Tetragonal Pt3CoAl4 from first principles

This crystal was derived from Ir3CoAl4 (P4/mmm) by replacing Ir by Pt.

Structure relaxed by r2SCAN in our DFT code. Relaxed separately: the hybrid HSE06 (our DFT code), PBEsol (our DFT code) and the machine-learned potential SevenNet-0.

Computing times, on virtual CPUs of a shared AMD EPYC server
Method | k-points | One run
r2SCAN (our DFT code) | 12×12×3 | 85 s on 1 CPU
r2SCAN (VASP) | 12×12×3 | not given
PBEsol (our DFT code) | 12×12×3 | 50 s on 1 CPU
SCAN (VASP) | 12×12×3 | not given
rMGGAC (VASP) | 12×12×3 | not given
HSE06 (our DFT code) | 10×10×3 | 51 s on 8 CPUs
HISS (our DFT code) | 10×10×3 | 44 s on 8 CPUs
SevenNet-0 | n/a | under 1 s on 1 CPU
PBEsol+DMFT (w2dynamics) | 12×12×4 | not given
One run is the wall time to compute the 8-atom cell from scratch, at fixed geometry with those k-points, plus any analysis of its bands, orbitals and charges, which differs between methods. DMFT's k-points and times are for primitive cells, which can have fewer atoms, and one run covers its bands and all the iterations of its loop.

A machine-learned potential finds that this structure, once disturbed, distorts and gains at least 10 meV per atom. r2SCAN tends to overstate a metal's moments. HSE06 tends to make a metal's bands too wide and its moments too large, so a GGA is often nearer to measurement. The density of states is a broadened average over interpolated bands, and can be 20% or more from the value at the Fermi level itself. Bulk Pt3CoAl4 was computed with parallel spins. At its relaxed geometry under PBEsol, one antiparallel start ends within 15 meV per magnetic atom, so the true order is left open. That test may not hold for r2SCAN, which finds much larger moments.

The crystal is tetragonal (P4/mmm). Its primitive cell in POSCAR format:
Pt3CoAl4
1.0
2.9892 0 0
0 2.9892 0
0 0 12.2679
Al Co Pt
4 1 3
Direct
0.5 0.5 0.1094
0.5 0.5 0.8906
0.5 0.5 0.3695
0.5 0.5 0.6305
0 0 0
0 0 0.5
0 0 0.2392
0 0 0.7608

Formation energy (eV/atom): r2SCAN gives −0.879, HSE06 gives −0.987, PBEsol gives −0.847, SevenNet-0 gives −0.891
Spin moment per atom (μB): r2SCAN gives 0.11, HSE06 gives 0.18, PBEsol gives 0.07
Volume per atom (Å³): r2SCAN gives 13.70, HSE06 gives 13.84, PBEsol gives 13.57, SevenNet-0 gives 13.87
Bulk modulus (GPa): HSE06 gives 181
Density of states at E_F (states/eV per atom): r2SCAN gives 0.35, HSE06 gives 0.21, PBEsol gives 0.46
Shear modulus (GPa): HSE06 gives 56

It has no band gap in r2SCAN. It has none in HSE06 or HISS either. Dynamical mean-field theory (PBEsol+DMFT in w2dynamics; U = 7.3 eV and J = 0.88 eV on Co d) describes the paramagnet at 600 K. Such results depend on U and J. The paramagnet is a Fermi liquid. It has a mass enhancement of 1.4 and no large unscreened d moment.

At 0 K, r2SCAN finds no imaginary vibration at the zone centre, though PBEsol finds it unstable against strain.